Relaxed structures: RuB2

In RuB2, one Ru atom in 8 was replaced by Li, Zn or W. All runs used one cell of 24 atoms, in which the atoms and the lattice relaxed.

RuB2 (Pmmn), relaxed in r2SCAN-L (VASP):
{"group": "Pmmn", "origin": 2, "cell": {"a": 2.875, "b": 4.658, "c": 4.053}, "sites": [["B", "4e", 0.25, 0.0549, 0.3635], ["Ru", "2a", 0.25, 0.25, 0.8478]]}

Li substituting for Ru in RuB2 (Pmmn), 1 in 8, relaxed in r2SCAN (our DFT code):
{"group": "Fmm2", "cell": {"a": 9.227, "b": 11.338, "c": 8.108}, "sites": [["B", "8d", 0.0913, 0, 0.8086], ["B", "8d", 0.0998, 0, 0.3106], ["B", "16e", 0.0989, 0.2493, 0.8051], ["B", "16e", 0.1524, 0.1192, 0.44], ["B", "16e", 0.1527, 0.1231, 0.9427], ["Li", "4a", 0, 0, 0.5675], ["Ru", "4a", 0, 0, 0.0575], ["Ru", "8c", 0, 0.2459, 0.5471], ["Ru", "16e", 0.2485, 0.1248, 0.6977]]}

Li substituting for Ru in RuB2 (Pmmn), 1 in 8, relaxed in PBEsol (our DFT code):
{"group": "Fmm2", "cell": {"a": 9.187, "b": 11.264, "c": 8.078}, "sites": [["B", "8d", 0.0919, 0, 0.8085], ["B", "8d", 0.0995, 0, 0.3097], ["B", "16e", 0.099, 0.2496, 0.8054], ["B", "16e", 0.1519, 0.1188, 0.4404], ["B", "16e", 0.1527, 0.1232, 0.9427], ["Li", "4a", 0, 0, 0.5681], ["Ru", "4a", 0, 0, 0.0579], ["Ru", "8c", 0, 0.2461, 0.5483], ["Ru", "16e", 0.2486, 0.1248, 0.6968]]}

Li substituting for Ru in RuB2 (Pmmn), 1 in 8, relaxed in r2SCAN+D3(BJ) (our DFT code):
{"group": "Fmm2", "cell": {"a": 9.194, "b": 11.286, "c": 8.083}, "sites": [["B", "8d", 0.0913, 0, 0.8083], ["B", "8d", 0.0996, 0, 0.3106], ["B", "16e", 0.0989, 0.2494, 0.8052], ["B", "16e", 0.1523, 0.1189, 0.4402], ["B", "16e", 0.1528, 0.1231, 0.9426], ["Li", "4a", 0, 0, 0.5677], ["Ru", "4a", 0, 0, 0.0577], ["Ru", "8c", 0, 0.2459, 0.5476], ["Ru", "16e", 0.2485, 0.1247, 0.6974]]}

Li substituting for Ru in RuB2 (Pmmn), 1 in 8, relaxed in r2SCAN-L (VASP):
{"group": "Fmm2", "cell": {"a": 9.256, "b": 11.366, "c": 8.134}, "sites": [["B", "8d", 0.0909, 0, 0.809], ["B", "8d", 0.0993, 0, 0.3119], ["B", "16e", 0.0984, 0.2492, 0.8054], ["B", "16e", 0.1528, 0.1194, 0.4396], ["B", "16e", 0.1531, 0.1231, 0.9422], ["Li", "4a", 0, 0, 0.567], ["Ru", "4a", 0, 0, 0.0583], ["Ru", "8c", 0, 0.2459, 0.5477], ["Ru", "16e", 0.2485, 0.1247, 0.6972]]}

Li substituting for Ru in RuB2 (Pmmn), 1 in 8, relaxed in HSE06 (our DFT code):
{"group": "Fmm2", "cell": {"a": 9.191, "b": 11.219, "c": 8.082}, "sites": [["B", "8d", 0.091, 0, 0.8077], ["B", "8d", 0.1007, 0, 0.3069], ["B", "16e", 0.0997, 0.2496, 0.805], ["B", "16e", 0.1524, 0.123, 0.9436], ["B", "16e", 0.1524, 0.1172, 0.4411], ["Li", "4a", 0, 0, 0.5686], ["Ru", "4a", 0, 0, 0.0568], ["Ru", "8c", 0, 0.2445, 0.5474], ["Ru", "16e", 0.2482, 0.1248, 0.6979]]}

Zn substituting for Ru in RuB2 (Pmmn), 1 in 8, relaxed in r2SCAN (our DFT code):
{"group": "Fmm2", "cell": {"a": 9.311, "b": 11.4, "c": 8.112}, "sites": [["B", "8d", 0.0934, 0, 0.8108], ["B", "8d", 0.0997, 0, 0.3087], ["B", "16e", 0.0978, 0.2494, 0.8046], ["B", "16e", 0.1529, 0.1238, 0.9428], ["B", "16e", 0.1551, 0.1224, 0.44], ["Ru", "4a", 0, 0, 0.0549], ["Ru", "8c", 0, 0.2478, 0.5457], ["Ru", "16e", 0.2497, 0.1251, 0.6994], ["Zn", "4a", 0, 0, 0.5675]]}

Zn substituting for Ru in RuB2 (Pmmn), 1 in 8, relaxed in PBEsol (our DFT code):
{"group": "Fmm2", "cell": {"a": 9.272, "b": 11.329, "c": 8.081}, "sites": [["B", "8d", 0.0939, 0, 0.8108], ["B", "8d", 0.0996, 0, 0.3082], ["B", "16e", 0.0979, 0.2496, 0.8047], ["B", "16e", 0.1528, 0.1239, 0.9428], ["B", "16e", 0.1545, 0.1223, 0.4401], ["Ru", "4a", 0, 0, 0.0556], ["Ru", "8c", 0, 0.2481, 0.5468], ["Ru", "16e", 0.2498, 0.1251, 0.6983], ["Zn", "4a", 0, 0, 0.5685]]}

Zn substituting for Ru in RuB2 (Pmmn), 1 in 8, relaxed in r2SCAN+D3(BJ) (our DFT code):
{"group": "Fmm2", "cell": {"a": 9.277, "b": 11.348, "c": 8.088}, "sites": [["B", "8d", 0.0934, 0, 0.8107], ["B", "8d", 0.0995, 0, 0.3087], ["B", "16e", 0.0978, 0.2495, 0.8047], ["B", "16e", 0.153, 0.1238, 0.9428], ["B", "16e", 0.1549, 0.1222, 0.44], ["Ru", "4a", 0, 0, 0.0552], ["Ru", "8c", 0, 0.2479, 0.5462], ["Ru", "16e", 0.2497, 0.1251, 0.699], ["Zn", "4a", 0, 0, 0.5677]]}

Zn substituting for Ru in RuB2 (Pmmn), 1 in 8, relaxed in r2SCAN-L (VASP):
{"group": "Fmm2", "cell": {"a": 9.339, "b": 11.432, "c": 8.141}, "sites": [["B", "8d", 0.0931, 0, 0.8115], ["B", "8d", 0.0992, 0, 0.3097], ["B", "16e", 0.0973, 0.2493, 0.805], ["B", "16e", 0.1533, 0.1239, 0.9422], ["B", "16e", 0.1554, 0.1226, 0.4394], ["Ru", "4a", 0, 0, 0.0556], ["Ru", "8c", 0, 0.248, 0.5463], ["Ru", "16e", 0.2499, 0.1251, 0.6987], ["Zn", "4a", 0, 0, 0.5681]]}

Zn substituting for Ru in RuB2 (Pmmn), 1 in 8, relaxed in HSE06 (our DFT code):
{"group": "Fmm2", "cell": {"a": 9.276, "b": 11.283, "c": 8.1}, "sites": [["B", "8d", 0.0933, 0, 0.8113], ["B", "8d", 0.1003, 0, 0.3063], ["B", "16e", 0.0982, 0.2495, 0.8039], ["B", "16e", 0.1528, 0.1237, 0.9438], ["B", "16e", 0.1555, 0.1215, 0.4401], ["Ru", "4a", 0, 0, 0.0546], ["Ru", "8c", 0, 0.2476, 0.5456], ["Ru", "16e", 0.2493, 0.125, 0.6997], ["Zn", "4a", 0, 0, 0.569]]}

W substituting for Ru in RuB2 (Pmmn), 1 in 8, relaxed in r2SCAN (our DFT code):
{"group": "Fmm2", "cell": {"a": 9.261, "b": 11.534, "c": 8.111}, "sites": [["B", "8d", 0.0972, 0, 0.8124], ["B", "8d", 0.0999, 0, 0.312], ["B", "16e", 0.0986, 0.2494, 0.8059], ["B", "16e", 0.1514, 0.125, 0.9441], ["B", "16e", 0.1523, 0.1244, 0.439], ["Ru", "4a", 0, 0, 0.0534], ["Ru", "8c", 0, 0.2489, 0.0472], ["Ru", "16e", 0.247, 0.1253, 0.6979], ["W", "4a", 0, 0, 0.5556]]}

W substituting for Ru in RuB2 (Pmmn), 1 in 8, relaxed in PBEsol (our DFT code):
{"group": "Fmm2", "cell": {"a": 9.223, "b": 11.464, "c": 8.084}, "sites": [["B", "8d", 0.0976, 0, 0.8128], ["B", "8d", 0.1001, 0, 0.3118], ["B", "16e", 0.0986, 0.2494, 0.8057], ["B", "16e", 0.1513, 0.1251, 0.9442], ["B", "16e", 0.1523, 0.1247, 0.439], ["Ru", "4a", 0, 0, 0.0546], ["Ru", "8c", 0, 0.249, 0.0481], ["Ru", "16e", 0.2471, 0.1252, 0.6969], ["W", "4a", 0, 0, 0.5566]]}

W substituting for Ru in RuB2 (Pmmn), 1 in 8, relaxed in r2SCAN+D3(BJ) (our DFT code):
{"group": "Fmm2", "cell": {"a": 9.229, "b": 11.485, "c": 8.089}, "sites": [["B", "8d", 0.0973, 0, 0.8126], ["B", "8d", 0.0999, 0, 0.312], ["B", "16e", 0.0986, 0.2494, 0.8059], ["B", "16e", 0.1515, 0.125, 0.9441], ["B", "16e", 0.1523, 0.1245, 0.439], ["Ru", "4a", 0, 0, 0.0538], ["Ru", "8c", 0, 0.2489, 0.0475], ["Ru", "16e", 0.2471, 0.1253, 0.6976], ["W", "4a", 0, 0, 0.5559]]}

W substituting for Ru in RuB2 (Pmmn), 1 in 8, relaxed in r2SCAN-L (VASP):
{"group": "Fmm2", "cell": {"a": 9.293, "b": 11.556, "c": 8.142}, "sites": [["B", "8d", 0.0968, 0, 0.8128], ["B", "8d", 0.0994, 0, 0.3124], ["B", "16e", 0.0981, 0.2495, 0.8064], ["B", "16e", 0.152, 0.125, 0.9436], ["B", "16e", 0.1527, 0.1243, 0.4386], ["Ru", "4a", 0, 0, 0.0539], ["Ru", "8c", 0, 0.2489, 0.0478], ["Ru", "16e", 0.247, 0.1253, 0.6974], ["W", "4a", 0, 0, 0.5559]]}

W substituting for Ru in RuB2 (Pmmn), 1 in 8, relaxed in HSE06 (our DFT code):
{"group": "Fmm2", "cell": {"a": 9.21, "b": 11.46, "c": 8.08}, "sites": [["B", "8d", 0.0977, 0, 0.812], ["B", "8d", 0.1006, 0, 0.3115], ["B", "16e", 0.0992, 0.2493, 0.8053], ["B", "16e", 0.1511, 0.1249, 0.9447], ["B", "16e", 0.1519, 0.1247, 0.4394], ["Ru", "4a", 0, 0, 0.0536], ["Ru", "8c", 0, 0.2484, 0.0474], ["Ru", "16e", 0.247, 0.1254, 0.6978], ["W", "4a", 0, 0, 0.5557]]}
